Crystal record: KCrV2O7 (P2/c)

The starting structure is Materials Project mp-557215.

VASP relaxed the atoms and the lattice in PBE+U, with PBE PAW potentials (O, K_sv, V_pv, Cr_pv), a 520 eV cutoff, Gaussian smearing of 0.05 eV, U = 3.25 eV on V d, U = 3.7 eV on Cr d and 3×5×3 k-points along the computed cell's own vectors. r2SCAN was run once at that geometry, with no U, from the same starting spins. Its potential for Cr has the 3p shell in the core. The spins are collinear and spin–orbit coupling is left out, so no moment has an orbital part. An atom's moment is the part within a sphere round it, so the atoms' moments needn't add up to the cell's. In a test, such moments on V to Ni lay typically 0.2 to 0.4 μB from measured ordered moments. In a test, a search of spin orders like the one below ended with antiparallel spins for three in four known antiferromagnets, and with parallel ones for seven in eight ferromagnets.

Computing times, on virtual CPUs of a shared server
Method | k-points | Work | Runs | Total CPU time
PBE+U (VASP) | 3×5×3 | 1 cell of 22 atoms, relaxed | 3 | 66 min
r2SCAN (VASP) | 3×5×3 | 1 cell of 22 atoms, fixed geometry | 1 | 46 min
A total includes any relaxation, mostly from another method's geometry, and further runs for band edges, spin states, other properties or references, whose cells and meshes can differ.

The PBE+U formation energy is against the pure elements, each relaxed by the same method but with no U on V or Cr. It includes the fitted corrections of Wang et al. (2021) that the Materials Project uses: −0.687 eV for each O, −1.700 eV for each V and −1.999 eV for each Cr. In a test on known compounds, such values lay typically 0.05 eV per atom from measured enthalpies, and over 0.18 in one case of ten. It doesn't show whether the crystal is stable against other compounds.

The crystal is monoclinic (P2/c). Its 22-atom cell in POSCAR format:
KCrV2O7
1.0
8.3527 0 0.0065
0 4.9382 0
-1.4094 0 6.8335
O K V Cr
14 2 4 2
Direct
0.79 0.6777 0.0194
0.3537 0.8696 0.8828
0.1142 0.8417 0.113
0.6463 0.8696 0.6172
0.6463 0.1304 0.1172
0.79 0.3223 0.5194
0.8858 0.1583 0.887
0.8858 0.8417 0.387
0 0.7154 0.75
0 0.2846 0.25
0.21 0.6777 0.4806
0.21 0.3223 0.9806
0.3537 0.1304 0.3828
0.1142 0.1583 0.613
0.5 0.6007 0.25
0.5 0.3993 0.75
0.8272 0.9976 0.1229
0.1728 0.0024 0.8771
0.8272 0.0024 0.6229
0.1728 0.9976 0.3771
0 0.5 0.5
0 0.5 0

Spin moments in μB, in the same order of atoms:
PBE+U: −0.04 −0.01 −0.01 −0.01 −0.01 −0.04 −0.01 −0.01 −0.03 −0.03 −0.04 −0.04 −0.01 −0.01 0.00 0.00 0.08 0.08 0.08 0.08 2.92 2.92
r2SCAN: −0.04 −0.01 0.00 −0.01 −0.01 −0.04 0.00 0.00 −0.02 −0.02 −0.04 −0.04 −0.01 0.00 0.00 0.00 0.11 0.11 0.11 0.11 2.83 2.83

Net spin moment of the 22-atom cell: PBE+U gives 6.00 μB, r2SCAN gives 6.00 μB
Formation energy: PBE+U gives −2.373 eV/atom
Volume: PBE+U gives 12.81 Å³ per atom

In PBE+U the state given has parallel spins, and a gap at the computed k-points. Its spins started with sizes of 3 μB on V and 4 μB on Cr. The crystal was first relaxed from a start with parallel spins, and one other pattern of signs was then tried at that geometry. The first state is the one given. The other had antiparallel spins that cancel, and lay 7 meV per atom of Cr above it. So small a difference leaves the true order open. The relaxation kept the symmetry of the atoms and their starting spins. Any distortions of under 0.02 Å were then averaged out.